Relaxed structures: PbBi2TiO6

In PbBi2TiO6, every Ti atom was replaced by Zr, Ru or Hf. Each began in the structure of PbBi2TiO6, and the atoms and the lattice relaxed within its symmetry.

PbBi2TiO6 (Pmm2), unstable to distortion according to a learned potential, relaxed in r2SCAN (doubtful):
{"group": "Pmm2", "cell": {"a": 3.65, "b": 7.752, "c": 6.055}, "sites": [["Bi", "2h", 0.5, 0.2819, 0.9068], ["O", "1a", 0, 0, 0.2941], ["O", "1b", 0, 0.5, 0.0237], ["O", "1c", 0.5, 0, 0.7025], ["O", "1d", 0.5, 0.5, 0.684], ["O", "2g", 0, 0.2404, 0.6853], ["Pb", "1b", 0, 0.5, 0.4542], ["Ti", "1a", 0, 0, 0.5732]]}

PbBi2ZrO6 (Pmm2), unstable to distortion according to a learned potential, relaxed in r2SCAN (doubtful):
{"group": "Pmm2", "cell": {"a": 3.726, "b": 7.888, "c": 5.967}, "sites": [["Bi", "2h", 0.5, 0.2838, 0.9182], ["O", "1a", 0, 0, 0.2398], ["O", "1b", 0, 0.5, 0.0356], ["O", "1c", 0.5, 0, 0.7062], ["O", "1d", 0.5, 0.5, 0.6934], ["O", "2g", 0, 0.2459, 0.6927], ["Pb", "1b", 0, 0.5, 0.465], ["Zr", "1a", 0, 0, 0.5542]]}

PbBi2RuO6 (Pmm2), unstable to distortion according to a learned potential, relaxed in PBEsol:
{"group": "Pmm2", "cell": {"a": 3.949, "b": 7.309, "c": 5.606}, "sites": [["Bi", "2h", 0.5, 0.267, 0.9331], ["O", "1a", 0, 0, 0.2303], ["O", "1b", 0, 0.5, 0.0364], ["O", "1c", 0.5, 0, 0.6515], ["O", "1d", 0.5, 0.5, 0.6858], ["O", "2g", 0, 0.2173, 0.7195], ["Pb", "1b", 0, 0.5, 0.458], ["Ru", "1a", 0, 0, 0.5489]]}

PbBi2HfO6 (Pmm2), unstable to distortion according to a learned potential, relaxed in r2SCAN:
{"group": "Pmm2", "cell": {"a": 3.728, "b": 7.841, "c": 5.925}, "sites": [["Bi", "2h", 0.5, 0.2821, 0.9209], ["Hf", "1a", 0, 0, 0.5545], ["O", "1a", 0, 0, 0.2371], ["O", "1b", 0, 0.5, 0.0367], ["O", "1c", 0.5, 0, 0.6989], ["O", "1d", 0.5, 0.5, 0.695], ["O", "2g", 0, 0.2435, 0.6934], ["Pb", "1b", 0, 0.5, 0.4653]]}
